Relaxed structures: BaMg2Al2

In BaMg2Al2, one Al atom in 12 (next to 3 Al and 3 Mg) was replaced by Si, Ga or Hg. All runs used one cell of 30 atoms, in which the atoms and the lattice relaxed.

Si substituting for Al (next to 3 Al and 3 Mg) in BaMg2Al2 (Cm), 1 in 12, relaxed in PBE (VASP):
30
Lattice="6.7816 6.6841 -0.3688 -6.7816 6.6841 0.3688 -4.2794 0 9.3258" pbc="T T T"
Ba -0.035 4.466 0.084
Ba -0.035 8.902 0.084
Ba -6.734 6.684 0.397
Mg 3.99 4.537 1.037
Mg 3.99 8.831 1.037
Mg -2.752 6.684 1.409
Si 2.241 6.684 1.563
Al -4.491 4.432 1.937
Al -4.491 8.937 1.937
Al -0.004 2.204 2.841
Al 0.039 6.684 2.825
Al -0.004 11.164 2.841
Al 1.756 4.481 3.27
Al 1.756 8.887 3.27
Al -4.997 6.684 3.627
Ba 4.635 6.684 4.112
Ba -2.076 4.466 4.513
Ba -2.076 8.902 4.513
Mg 0.716 6.684 5.588
Mg -6.16 4.465 5.991
Mg -6.16 8.903 5.991
Mg -4.151 2.271 6.439
Mg -4.171 6.684 6.439
Mg -4.151 11.097 6.439
Al 0.165 4.501 7.454
Al 0.165 8.867 7.454
Al -6.663 6.684 7.835
Mg -1.495 2.275 8.055
Mg -1.52 6.684 8.123
Mg -1.495 11.093 8.055

Ga substituting for Al (next to 3 Al and 3 Mg) in BaMg2Al2 (Cm), 1 in 12, relaxed in PBE (VASP):
30
Lattice="6.7988 6.7077 -0.3744 -6.7988 6.7077 0.3744 -4.2971 0 9.3401" pbc="T T T"
Ba -0.034 4.475 0.077
Ba -0.034 8.941 0.077
Ba -6.803 6.708 0.431
Mg -2.781 2.197 1.413
Mg -2.76 6.708 1.413
Mg -2.781 11.218 1.413
Ga 2.275 6.708 1.536
Al -4.51 4.464 1.95
Al -4.51 8.951 1.95
Al -0.002 2.226 2.845
Al 0.037 6.708 2.841
Al -0.002 11.189 2.845
Al 1.751 4.467 3.276
Al 1.751 8.949 3.276
Al -5.036 6.708 3.641
Ba 4.671 6.708 4.139
Ba -2.09 4.478 4.523
Ba -2.09 8.938 4.523
Mg 0.676 6.708 5.609
Mg -6.155 4.477 5.987
Mg -6.155 8.938 5.987
Mg -4.173 2.255 6.451
Mg -4.18 6.708 6.453
Mg -4.173 11.161 6.451
Al 0.152 4.482 7.462
Al 0.152 8.933 7.462
Al -6.665 6.708 7.837
Mg -1.512 2.251 8.069
Mg -1.516 6.708 8.085
Mg -1.512 11.165 8.069

Hg substituting for Al (next to 3 Al and 3 Mg) in BaMg2Al2 (Cm), 1 in 12, relaxed in PBE (VASP):
30
Lattice="6.7856 6.7817 -0.3739 -6.7856 6.7817 0.3739 -4.2886 0 9.3298" pbc="T T T"
Ba 6.7 6.782 -0.293
Ba -0.005 4.512 0.065
Ba -0.005 9.052 0.065
Mg -2.765 2.31 1.396
Mg -2.739 6.782 1.41
Mg -2.765 11.253 1.396
Hg 2.372 6.782 1.499
Al -4.52 4.547 1.956
Al -4.52 9.017 1.956
Al -0.034 2.235 2.831
Al -0.034 11.328 2.831
Al 0.037 6.782 2.88
Al 1.672 4.437 3.32
Al 1.672 9.127 3.32
Al -5.065 6.782 3.651
Ba 4.666 6.782 4.174
Ba -2.086 4.51 4.515
Ba -2.086 9.053 4.515
Mg 0.654 6.782 5.634
Mg -6.11 4.538 5.958
Mg -6.11 9.026 5.958
Mg -4.139 6.782 6.444
Mg -4.17 2.262 6.458
Mg -4.17 11.302 6.458
Al 0.134 4.475 7.441
Al 0.134 9.088 7.441
Al -6.601 6.782 7.811
Mg -1.449 6.782 7.987
Mg -8.282 4.569 8.436
Mg -8.282 8.995 8.436
